Computed properties of Y3RuIn3Ge2 (P-62m)

The starting structure is a calculated one from the Alexandria database (agm002277415).

Structure relaxed by r2SCAN in the program VASP. Relaxed separately: PBEsol (Quantum ESPRESSO) and the machine-learned potential PET-OMAD-S.

Computing times, on virtual CPUs of a shared Intel Xeon server
Method | k-points | One run
r2SCAN (VASP) | 6×6×8 | not given
r2SCAN (GPAW) | 6×6×8 | 9.2 min on 8 CPUs
PBEsol (Quantum ESPRESSO) | 6×6×8 | not given
MS0 (VASP) | 6×6×8 | not given
PET-OMAD-S | n/a | under 1 s on 1 CPU
PBEsol+DMFT (w2dynamics) | 8×6×6 | not given
One run is the wall time to compute the 9-atom cell from scratch, at fixed geometry with those k-points, plus any analysis of its bands, orbitals and charges, which differs between methods. DMFT's k-points and times are for primitive cells, which can have fewer atoms, and one run covers its bands and all the iterations of its loop.

The density of states is a broadened average over interpolated bands, and can be 20% or more from the value at the Fermi level itself.

The crystal is hexagonal (P-62m). Its primitive cell in extended XYZ format, in Å:
9
Lattice="7.2977 0 0 -3.6488 6.32 0 0 0 4.3168" pbc="T T T"
Ge 3.649 2.107 2.158
Ge 0 4.213 2.158
Y -2.163 3.746 0
Y 4.325 0 0
Y 1.486 2.574 0
Ru 0 0 0
In -0.879 1.523 2.158
In 1.758 0 2.158
In 2.77 4.797 2.158

At 0 K, PET-OMAD-S finds no imaginary vibration in a supercell of 18 atoms.

Property | Method and value
Formation energy (eV/atom) | r2SCAN gives −0.745, PBEsol gives −0.671, PET-OMAD-S gives −0.666
Volume per atom (Å³) | r2SCAN gives 22.12, PBEsol gives 21.49, PET-OMAD-S gives 21.46
Bulk modulus (GPa) | PET-OMAD-S gives 84
Density of states at E_F (states/eV per atom) | r2SCAN gives 0.27, PBEsol gives 0.39

It has no band gap in r2SCAN, and the states at the Fermi level are mainly Y d and Ru d. Dynamical mean-field theory (PBEsol+DMFT in w2dynamics; U = 4.7 eV and J = 0.62 eV on Ru d) describes the paramagnet at 600 K. Such results depend on U and J. The paramagnet is a Fermi liquid. It has a mass enhancement of 1.0 and no large unscreened d moment.